Ni2AgIn (Fm-3m)

Ni2AgIn was modelled from Ni2AgSn (Fm-3m; itself made from Ni3Sn by substitution) by replacing Sn by In.

How was it computed?
Our DFT code relaxed the cell in PBEsol, with our DFT code's soft PAW datasets, plane waves to 420 eV, Gaussian smearing of 0.1 eV. A copy was also relaxed with the machine-learned potential PET-OMat-S.

Computing times, on virtual CPUs of a shared Intel Xeon (Granite Rapids) server
Method | k-points | One run
PBEsol (our DFT code) | 10×10×10 | 13 s on 1 CPU
r2SCAN (VASP) | 10×10×10 | not given
PET-OMat-S | n/a | under 1 s on 1 CPU
One run is the wall time to compute the 4-atom cell from scratch, at fixed geometry with those k-points, plus any analysis of its bands, orbitals and charges, which differs between methods.

A machine-learned potential finds that this structure, once disturbed, distorts and gains at least 11 meV per atom. The density of states is a broadened average over interpolated bands, and can be 20% or more from the value at the Fermi level itself. The properties listed below are for a state with no moment on Ni. The Fermi velocity is from interpolated bands, which at times puts it 10 to 20% too low.

Where are the atoms?
data_Ni2AgIn
_symmetry_space_group_name_H-M 'Fm-3m'
_symmetry_Int_Tables_number 225
_cell_length_a 6.08
_cell_length_b 6.08
_cell_length_c 6.08
_cell_angle_alpha 90
_cell_angle_beta 90
_cell_angle_gamma 90
loop_
_atom_site_label
_atom_site_fract_x
_atom_site_fract_y
_atom_site_fract_z
Ni1 0.25 0.25 0.25
Ag1 0 0 0.5
In1 0 0 0

What is known of its stability?
At 0 K, PBEsol finds almost no stiffness against one strain, though PBEsol in the program Quantum ESPRESSO finds no imaginary vibration at the zone centre.

What does the calculation predict?
Property | PBEsol | PET-OMat-S
Formation energy (eV/atom) | −0.010 | 0.006
Volume per atom (Å³) | 14.05 | 14.71
Density of states at E_F (states/eV per atom) | 0.59 | n/a
Highest phonon at Γ (cm⁻¹) | 216 | 203
Mean Fermi velocity (10⁵ m/s) | 5.4 | n/a

It has no band gap in PBEsol, and the states at the Fermi level are mainly Ni d.